Relaxed structures: Si3Ge2Sn

A uniaxial stress strained Si3Ge2Sn along [001]. Positive strain is tensile. Indices refer to the conventional cell of the ordered crystal (I-4m2). The atoms and the rest of the lattice relaxed, so that the only stress is the imposed one.

Si3Ge2Sn (I-4m2), relaxed in vdW-DF3-opt2 (Quantum ESPRESSO):
{"group": "I-4m2", "cell": {"a": 4.034, "c": 17.188}, "sites": [["Ge", "4f", 0, 0.5, 0.5952], ["Si", "2c", 0, 0.5, 0.25], ["Si", "4e", 0, 0, 0.1738], ["Sn", "2b", 0, 0, 0.5]]}

Si3Ge2Sn (I-4m2), relaxed in LDA (SIESTA):
{"group": "I-4m2", "cell": {"a": 4.01, "c": 17.045}, "sites": [["Ge", "4f", 0, 0.5, 0.5951], ["Si", "2c", 0, 0.5, 0.25], ["Si", "4e", 0, 0, 0.1738], ["Sn", "2b", 0, 0, 0.5]]}

Si3Ge2Sn (I-4m2), -1.2% uniaxial strain along [001], relaxed in r2SCAN (VASP):
{"group": "I-4m2", "cell": {"a": 4.033, "c": 16.94}, "sites": [["Ge", "4f", 0, 0.5, 0.5952], ["Si", "2c", 0, 0.5, 0.25], ["Si", "4e", 0, 0, 0.1738], ["Sn", "2b", 0, 0, 0.5]]}

Si3Ge2Sn (I-4m2), -1.2% uniaxial strain along [001], relaxed in PBEsol (VASP):
{"group": "I-4m2", "cell": {"a": 4.03, "c": 16.887}, "sites": [["Ge", "4f", 0, 0.5, 0.5954], ["Si", "2c", 0, 0.5, 0.25], ["Si", "4e", 0, 0, 0.1739], ["Sn", "2b", 0, 0, 0.5]]}

Si3Ge2Sn (I-4m2), -1.2% uniaxial strain along [001], relaxed in vdW-DF3-opt2 (Quantum ESPRESSO):
{"group": "I-4m2", "cell": {"a": 4.048, "c": 16.983}, "sites": [["Ge", "4f", 0, 0.5, 0.5953], ["Si", "2c", 0, 0.5, 0.25], ["Si", "4e", 0, 0, 0.1738], ["Sn", "2b", 0, 0, 0.5]]}

Si3Ge2Sn (I-4m2), -1.2% uniaxial strain along [001], relaxed in r2SCAN+rVV10 (VASP):
{"group": "I-4m2", "cell": {"a": 4.023, "c": 16.894}, "sites": [["Ge", "4f", 0, 0.5, 0.5953], ["Si", "2c", 0, 0.5, 0.25], ["Si", "4e", 0, 0, 0.1737], ["Sn", "2b", 0, 0, 0.5]]}

Si3Ge2Sn (I-4m2), -1.2% uniaxial strain along [001], relaxed in HSE06 (VASP):
{"group": "I-4m2", "cell": {"a": 4.028, "c": 16.963}, "sites": [["Ge", "4f", 0, 0.5, 0.5951], ["Si", "2c", 0, 0.5, 0.25], ["Si", "4e", 0, 0, 0.1738], ["Sn", "2b", 0, 0, 0.5]]}

Si3Ge2Sn (I-4m2), -1.2% uniaxial strain along [001], relaxed in LDA (SIESTA):
{"group": "I-4m2", "cell": {"a": 4.025, "c": 16.84}, "sites": [["Ge", "4f", 0, 0.5, 0.5953], ["Si", "2c", 0, 0.5, 0.25], ["Si", "4e", 0, 0, 0.1739], ["Sn", "2b", 0, 0, 0.5]]}

Si3Ge2Sn (I-4m2), -2.4% uniaxial strain along [001], relaxed in r2SCAN (VASP):
{"group": "I-4m2", "cell": {"a": 4.047, "c": 16.734}, "sites": [["Ge", "4f", 0, 0.5, 0.5954], ["Si", "2c", 0, 0.5, 0.25], ["Si", "4e", 0, 0, 0.1739], ["Sn", "2b", 0, 0, 0.5]]}

Si3Ge2Sn (I-4m2), -2.4% uniaxial strain along [001], relaxed in PBEsol (VASP):
{"group": "I-4m2", "cell": {"a": 4.045, "c": 16.682}, "sites": [["Ge", "4f", 0, 0.5, 0.5956], ["Si", "2c", 0, 0.5, 0.25], ["Si", "4e", 0, 0, 0.174], ["Sn", "2b", 0, 0, 0.5]]}

Si3Ge2Sn (I-4m2), -2.4% uniaxial strain along [001], relaxed in vdW-DF3-opt2 (Quantum ESPRESSO):
{"group": "I-4m2", "cell": {"a": 4.063, "c": 16.777}, "sites": [["Ge", "4f", 0, 0.5, 0.5955], ["Si", "2c", 0, 0.5, 0.25], ["Si", "4e", 0, 0, 0.174], ["Sn", "2b", 0, 0, 0.5]]}

Si3Ge2Sn (I-4m2), -2.4% uniaxial strain along [001], relaxed in r2SCAN+rVV10 (VASP):
{"group": "I-4m2", "cell": {"a": 4.037, "c": 16.689}, "sites": [["Ge", "4f", 0, 0.5, 0.5953], ["Si", "2c", 0, 0.5, 0.25], ["Si", "4e", 0, 0, 0.1738], ["Sn", "2b", 0, 0, 0.5]]}

Si3Ge2Sn (I-4m2), -2.4% uniaxial strain along [001], relaxed in HSE06 (VASP):
{"group": "I-4m2", "cell": {"a": 4.043, "c": 16.757}, "sites": [["Ge", "4f", 0, 0.5, 0.5952], ["Si", "2c", 0, 0.5, 0.25], ["Si", "4e", 0, 0, 0.1739], ["Sn", "2b", 0, 0, 0.5]]}

Si3Ge2Sn (I-4m2), -2.4% uniaxial strain along [001], relaxed in LDA (SIESTA):
{"group": "I-4m2", "cell": {"a": 4.04, "c": 16.635}, "sites": [["Ge", "4f", 0, 0.5, 0.5954], ["Si", "2c", 0, 0.5, 0.25], ["Si", "4e", 0, 0, 0.1741], ["Sn", "2b", 0, 0, 0.5]]}

Si3Ge2Sn (I-4m2), -3.6% uniaxial strain along [001], relaxed in r2SCAN (VASP):
{"group": "I-4m2", "cell": {"a": 4.062, "c": 16.528}, "sites": [["Ge", "4f", 0, 0.5, 0.5955], ["Si", "2c", 0, 0.5, 0.25], ["Si", "4e", 0, 0, 0.174], ["Sn", "2b", 0, 0, 0.5]]}

Si3Ge2Sn (I-4m2), -3.6% uniaxial strain along [001], relaxed in PBEsol (VASP):
{"group": "I-4m2", "cell": {"a": 4.061, "c": 16.477}, "sites": [["Ge", "4f", 0, 0.5, 0.5958], ["Si", "2c", 0, 0.5, 0.25], ["Si", "4e", 0, 0, 0.1742], ["Sn", "2b", 0, 0, 0.5]]}

Si3Ge2Sn (I-4m2), -3.6% uniaxial strain along [001], relaxed in vdW-DF3-opt2 (Quantum ESPRESSO):
{"group": "I-4m2", "cell": {"a": 4.079, "c": 16.57}, "sites": [["Ge", "4f", 0, 0.5, 0.5956], ["Si", "2c", 0, 0.5, 0.25], ["Si", "4e", 0, 0, 0.1741], ["Sn", "2b", 0, 0, 0.5]]}

Si3Ge2Sn (I-4m2), -3.6% uniaxial strain along [001], relaxed in r2SCAN+rVV10 (VASP):
{"group": "I-4m2", "cell": {"a": 4.053, "c": 16.484}, "sites": [["Ge", "4f", 0, 0.5, 0.5954], ["Si", "2c", 0, 0.5, 0.25], ["Si", "4e", 0, 0, 0.1739], ["Sn", "2b", 0, 0, 0.5]]}

Si3Ge2Sn (I-4m2), -3.6% uniaxial strain along [001], relaxed in HSE06 (VASP):
{"group": "I-4m2", "cell": {"a": 4.057, "c": 16.551}, "sites": [["Ge", "4f", 0, 0.5, 0.5954], ["Si", "2c", 0, 0.5, 0.25], ["Si", "4e", 0, 0, 0.174], ["Sn", "2b", 0, 0, 0.5]]}

Si3Ge2Sn (I-4m2), -3.6% uniaxial strain along [001], relaxed in LDA (SIESTA):
{"group": "I-4m2", "cell": {"a": 4.055, "c": 16.431}, "sites": [["Ge", "4f", 0, 0.5, 0.5957], ["Si", "2c", 0, 0.5, 0.25], ["Si", "4e", 0, 0, 0.1743], ["Sn", "2b", 0, 0, 0.5]]}

Si3Ge2Sn (I-4m2), -3.6% uniaxial strain along [001], other dimensions held, relaxed in r2SCAN (VASP):
{"group": "I-4m2", "cell": {"a": 4.019, "c": 16.528}, "sites": [["Ge", "4f", 0, 0.5, 0.5956], ["Si", "2c", 0, 0.5, 0.25], ["Si", "4e", 0, 0, 0.1739], ["Sn", "2b", 0, 0, 0.5]]}

Si3Ge2Sn (I-4m2), -3.6% uniaxial strain along [001], other dimensions held, relaxed in PBEsol (VASP):
{"group": "I-4m2", "cell": {"a": 4.016, "c": 16.477}, "sites": [["Ge", "4f", 0, 0.5, 0.5958], ["Si", "2c", 0, 0.5, 0.25], ["Si", "4e", 0, 0, 0.1742], ["Sn", "2b", 0, 0, 0.5]]}

Si3Ge2Sn (I-4m2), -3.6% uniaxial strain along [001], other dimensions held, relaxed in vdW-DF3-opt2 (Quantum ESPRESSO):
{"group": "I-4m2", "cell": {"a": 4.034, "c": 16.57}, "sites": [["Ge", "4f", 0, 0.5, 0.5957], ["Si", "2c", 0, 0.5, 0.25], ["Si", "4e", 0, 0, 0.174], ["Sn", "2b", 0, 0, 0.5]]}

Si3Ge2Sn (I-4m2), -3.6% uniaxial strain along [001], other dimensions held, relaxed in r2SCAN+rVV10 (VASP):
{"group": "I-4m2", "cell": {"a": 4.009, "c": 16.484}, "sites": [["Ge", "4f", 0, 0.5, 0.5955], ["Si", "2c", 0, 0.5, 0.25], ["Si", "4e", 0, 0, 0.1739], ["Sn", "2b", 0, 0, 0.5]]}

Si3Ge2Sn (I-4m2), -3.6% uniaxial strain along [001], other dimensions held, relaxed in HSE06 (VASP):
{"group": "I-4m2", "cell": {"a": 4.015, "c": 16.551}, "sites": [["Ge", "4f", 0, 0.5, 0.5954], ["Si", "2c", 0, 0.5, 0.25], ["Si", "4e", 0, 0, 0.1739], ["Sn", "2b", 0, 0, 0.5]]}

Si3Ge2Sn (I-4m2), -3.6% uniaxial strain along [001], other dimensions held, relaxed in LDA (SIESTA):
{"group": "I-4m2", "cell": {"a": 4.01, "c": 16.431}, "sites": [["Ge", "4f", 0, 0.5, 0.5958], ["Si", "2c", 0, 0.5, 0.25], ["Si", "4e", 0, 0, 0.1743], ["Sn", "2b", 0, 0, 0.5]]}
